Relaxed structures: Al5BN6

One point defect at a time was put into Al5BN6: Al vacancy (site 2 of 3); B interstitial. The perfect cell has 48 atoms. Its lattice was held, and the atoms relaxed.

Al5BN6 (R3), relaxed in PBEsol (Quantum ESPRESSO):
{"group": "R3", "cell": {"a": 5.246, "c": 14.535}, "sites": [["Al", "3a", 0, 0, 0.3379], ["Al", "3a", 0, 0, 0.6611], ["Al", "9b", 0.0024, 0.3451, 0.4991], ["B", "3a", 0, 0, 0.0012], ["N", "3a", 0, 0, 0.1147], ["N", "3a", 0, 0, 0.4676], ["N", "3a", 0, 0, 0.7881], ["N", "9b", 0.0092, 0.2998, 0.9639]]}

A neutral Al vacancy (site 2 of 3) in Al5BN6 (R3), 48-atom cell, spin-polarized, relaxed in PBEsol (Quantum ESPRESSO):
{"group": "R3", "cell": {"a": 10.491, "c": 14.535}, "sites": [["Al", "3a", 0, 0, 0.3413], ["Al", "9b", 0.0016, 0.5018, 0.6602], ["Al", "9b", 0.0058, 0.8388, 0.1653], ["Al", "9b", 0.0067, 0.3379, 0.1664], ["Al", "9b", 0.1639, 0.6699, 0.1691], ["Al", "9b", 0.1654, 0.335, 0.6724], ["Al", "9b", 0.1655, 0.1597, 0.8277], ["B", "3a", 0, 0, 0.9987], ["B", "9b", 0.0061, 0.5023, 0.0036], ["N", "3a", 0, 0, 0.1132], ["N", "3a", 0, 0, 0.471], ["N", "3a", 0, 0, 0.7839], ["N", "9b", 0.0004, 0.5008, 0.7875], ["N", "9b", 0.0045, 0.5015, 0.1159], ["N", "9b", 0.019, 0.8402, 0.2971], ["N", "9b", 0.0216, 0.3373, 0.2978], ["N", "9b", 0.137, 0.6874, 0.2973], ["N", "9b", 0.1489, 0.1435, 0.9616], ["N", "9b", 0.1666, 0.3343, 0.8016]]}

A neutral B interstitial in Al5BN6 (R3), 48-atom cell, spin-polarized, relaxed in PBEsol (Quantum ESPRESSO):
49
Lattice="-5.2456 -3.0285 4.8449 5.2456 -3.0285 4.8449 0 6.0571 4.8449" pbc="T T T"
N -0.1 0.138 1.89
Al -0.847 -1.496 2.453
Al 1.693 0.071 2.459
N -0.782 -1.703 4.344
N 1.745 0.214 4.355
N -1.088 1.471 4.379
Al -2.749 -1.615 4.77
Al 2.498 -1.445 4.836
Al 0.045 2.927 4.8
B -0.01 -3.043 4.88
Al -0.068 -0.03 4.917
B -2.597 1.471 4.862
B 2.602 1.501 4.871
N -2.603 1.443 6.444
N -0.011 -3.034 6.527
N 2.591 1.528 6.538
N -2.626 -1.553 6.62
N -0.015 3.059 6.634
N 2.575 -1.479 6.665
N -0.027 0.001 6.802
Al 1.726 -2.987 7.241
Al -3.445 -0.036 7.247
Al -0.872 -4.517 7.299
Al -0.919 -1.558 7.274
Al 1.754 0.015 7.289
Al -0.899 1.571 7.261
Al 1.698 3.018 7.279
Al 4.255 -1.441 7.373
N -3.43 2.678 8.879
N 4.537 1.515 9.038
N 1.827 -2.851 9.129
N -0.978 -4.449 9.198
N -1.067 -1.508 9.198
N -3.346 -0.217 9.166
N 1.898 -0.139 9.199
N -0.727 1.675 9.167
B -4.861 2.545 9.233
N 1.562 3.011 9.18
Al 0.032 0.011 9.629
Al -2.492 1.369 9.743
Al 2.695 1.545 9.704
Al 0.029 -2.988 9.757
B -0.068 -5.33 10.102
N -0.012 0.039 11.498
N 0.011 -3.017 11.623
N -2.663 1.537 11.603
N 2.64 1.53 11.573
Al 1.784 -0.077 11.886
Al -0.897 -1.485 12
